Crystal record: CuGaAl (P4/nmm)

The starting structure is a calculated one from the Open Quantum Materials Database.

Method
The geometry is from r2SCAN (500 eV cutoff) under symmetry constraints. Values from PBEsol follow a separate relaxation.

Computing times, on virtual CPUs of a shared AMD EPYC server
Method | k-points | One run
r2SCAN | 9×9×6 | 34 s on 1 CPU
PBEsol | 9×9×6 | 23 s on 1 CPU
r2SCAN+SOC | 9×9×6 | 62 s on 1 CPU
HSE06 | 7×7×5 | 70 s on 2 CPUs
One run is the wall time to compute the 6-atom cell from scratch, at fixed geometry with those k-points, plus any analysis of its bands, orbitals and charges, which differs between methods.

The plasma energy is the unscreened one, from the bands' slopes on the Fermi surface, which was sampled on a fine grid of its own, and not on the k-mesh. It is not the plasmon's energy, which is shifted by transitions between bands. Among metals that have been measured, Drude fits to optical data mostly come within 10% of such values for simple and noble metals. They are up to about 40% lower for transition metals and their compounds, and lower still for strongly correlated ones. The mean over directions is a root mean square. The resistivity is only the part that phonons cause in a perfect, ordered crystal, by the Boltzmann equation with harmonic phonons and no thermal expansion. In tests, half of 74 compounds measured 1.1 to 2 times r2SCAN's value, or 1.2 to 2.1 times PBEsol's, in part from their defects. A quarter measured more, carbides often several times as much, and a few about a third less than was computed. The mean over directions is the inverse of the mean conductivity, and is near a polycrystal's value.

Structure
The crystal is tetragonal (P4/nmm). Its primitive cell in extended XYZ format, in Å:
6
Lattice="4.0928 0 0 0 4.0928 0 0 0 5.6294" pbc="T T T"
Al 0 0 2.815
Al 2.046 2.046 2.815
Cu 2.046 0 1.423
Cu 0 2.046 4.206
Ga 0 0 0
Ga 2.046 2.046 0

Stability
At 0 K, r2SCAN finds no imaginary vibration in a supercell of 108 atoms.

Properties
Property | Method and value
Formation energy (eV/atom) | r2SCAN gives −0.157, PBEsol gives −0.150
Volume per atom (Å³) | r2SCAN gives 15.72, PBEsol gives 15.64
Resistivity from phonons at 300 K (mean over directions), in μΩ cm | r2SCAN gives 5.96, PBEsol gives 5.79
Drude plasma energy (mean over directions), in eV | r2SCAN gives 8.01, PBEsol gives 7.89

It has no band gap in r2SCAN. It has none in HSE06 either.